Relaxed structures: BaSi2

In BaSi2, every Ba atom was replaced by Ca, Sr or La. Each began in the structure of BaSi2, and the atoms and the lattice relaxed within its symmetry.

LaSi2 (P6/mmm), relaxed in PBE (Quantum ESPRESSO):
{"group": "P6/mmm", "cell": {"a": 4.148, "c": 4.364}, "sites": [["La", "1a", 0, 0, 0], ["Si", "2d", "1/3", "2/3", 0.5]]}

CaSi2 (P-3m1), held on the lattice of BaSi2, relaxed in PBE (Quantum ESPRESSO):
{"group": "P-3m1", "cell": {"a": 4.072, "c": 5.35}, "sites": [["Ca", "1a", 0, 0, 0], ["Si", "2d", "1/3", "2/3", 0.4167]]}

CaSi2 (P-3m1), held on the lattice of BaSi2, relaxed in PBEsol (GPAW):
{"group": "P-3m1", "cell": {"a": 4.048, "c": 5.207}, "sites": [["Ca", "1a", 0, 0, 0], ["Si", "2d", "1/3", "2/3", 0.4164]]}

CaSi2 (P-3m1), held on the lattice of BaSi2, relaxed in r2SCAN (VASP):
{"group": "P-3m1", "cell": {"a": 4.054, "c": 5.378}, "sites": [["Ca", "1a", 0, 0, 0], ["Si", "2d", "1/3", "2/3", 0.4172]]}
